Relaxed structures: Ti

In pure Ti, a fraction x of the Ti atoms was replaced by Sc. Every composition used one cell of 8 atoms, and the atoms and the lattice relaxed.

ScTi7 (P-6m2), relaxed in PBEsol (VASP):
{"group": "P-6m2", "cell": {"a": 5.888, "c": 4.61}, "sites": [["Sc", "1d", "1/3", "2/3", 0.5], ["Ti", "1a", 0, 0, 0], ["Ti", "3j", 0.5055, 0.011, 0], ["Ti", "3k", 0.3329, 0.1664, 0.5]]}

ScTi7 (P-6m2), relaxed in LDA (GPAW):
{"group": "P-6m2", "cell": {"a": 5.814, "c": 4.553}, "sites": [["Sc", "1f", "2/3", "1/3", 0.5], ["Ti", "1a", 0, 0, 0], ["Ti", "3j", 0.0104, 0.5052, 0], ["Ti", "3k", 0.1665, 0.3329, 0.5]]}

ScTi (Pmma), relaxed in r2SCAN (VASP):
{"group": "Pmma", "cell": {"a": 4.818, "b": 3.092, "c": 5.553}, "sites": [["Sc", "2f", 0.25, 0.5, 0.8323], ["Ti", "2e", 0.25, 0, 0.3646]]}

ScTi (Pmma), relaxed in PBEsol (VASP):
{"group": "Pmma", "cell": {"a": 4.755, "b": 3.053, "c": 5.444}, "sites": [["Sc", "2f", 0.25, 0.5, 0.8322], ["Ti", "2e", 0.25, 0, 0.3639]]}

ScTi (Pmma), relaxed in LDA (GPAW):
{"group": "Pmma", "cell": {"a": 4.681, "b": 3.009, "c": 5.368}, "sites": [["Sc", "2f", 0.25, 0.5, 0.8338], ["Ti", "2e", 0.25, 0, 0.3654]]}

Sc7Ti (P-6m2), relaxed in PBEsol (VASP):
{"group": "P-6m2", "cell": {"a": 6.465, "c": 4.988}, "sites": [["Sc", "1a", 0, 0, 0], ["Sc", "3j", 0.01, 0.505, 0], ["Sc", "3k", 0.3332, 0.1666, 0.5], ["Ti", "1d", "1/3", "2/3", 0.5]]}

Sc7Ti (P-6m2), relaxed in LDA (GPAW):
{"group": "P-6m2", "cell": {"a": 6.373, "c": 4.893}, "sites": [["Sc", "1b", 0, 0, 0.5], ["Sc", "3j", 0.3333, 0.1666, 0], ["Sc", "3k", 0.0103, 0.5051, 0.5], ["Ti", "1c", "1/3", "2/3", 0]]}
